Computed properties of CaPb2Br2Cl4 (Cm)

This crystal was modelled from CaPb2Br6 (C2/m) by replacing 66.7% of the Br by Cl in an ordered pattern.

How was it computed?
We optimised the atoms and lattice with plane-wave r2SCAN+rVV10 in our DFT code, keeping the symmetry. We then ran the hybrid HSE06 (VASP) on the result. For comparison we relaxed it with rVV10 (our DFT code).

Computing times, on virtual CPUs of a shared AMD EPYC server
Method | k-points | One run
r2SCAN+rVV10 (our DFT code) | 6×3×6 | 1.7 min on 1 CPU
r2SCAN+rVV10 (VASP) | 6×3×6 | not given
rVV10 (our DFT code) | 6×3×6 | 68 s on 1 CPU
r2SCAN (VASP) | 6×3×6 | not given
TASK (VASP) | 6×3×6 | not given
r2SCAN50 (VASP) | 3×2×3 | not given
HSE06 (VASP) | 3×2×3 | not given
One run is the wall time to compute the 9-atom cell from scratch, at fixed geometry with those k-points, plus any analysis of its bands, orbitals and charges, which differs between methods.

Spin-orbit coupling is left out of the properties listed below, though the crystal holds Pb. The formation energy's elemental references include the Br2 molecule.

Where are the atoms?
data_CaPb2Br2Cl4
_symmetry_space_group_name_H-M 'Cm'
_symmetry_Int_Tables_number 8
_cell_length_a 17.036
_cell_length_b 4.25
_cell_length_c 7.648
_cell_angle_alpha 90
_cell_angle_beta 90.12
_cell_angle_gamma 90
loop_
_atom_site_label
_atom_site_fract_x
_atom_site_fract_y
_atom_site_fract_z
Ca1 0.9921 0 0.0198
Br1 0.1592 0 0.9807
Cl1 0.8338 0 0.9985
Cl2 0.1622 0 0.507
Br2 0.8531 0 0.4694
Cl3 0.4791 0 0.7866
Cl4 0.5187 0 0.2456
Pb1 0.3143 0 0.7243
Pb2 0.6875 0 0.2682

What does the calculation predict?
Method | Band gap (eV) | Formation energy (eV/atom) | Volume per atom (Å³) | Bulk modulus (GPa)
r2SCAN+rVV10 | 3.83 | −1.804 | 30.77 | n/a
HSE06 | 4.43 | n/a | n/a | n/a
rVV10 | 3.22 | −1.711 | 31.21 | 20

In r2SCAN+rVV10 the gap is indirect; the valence edge is mainly Br p and Cl p; the conduction edge is mainly Pb p. r2SCAN50 typically makes a semiconductor's gap 2.2 eV too wide. The hybrid r2SCAN50 in the program VASP disagrees on the band gap, giving 6.83 eV.

What is known of its stability?
At 0 K, r2SCAN+rVV10 finds no imaginary vibration at the zone centre.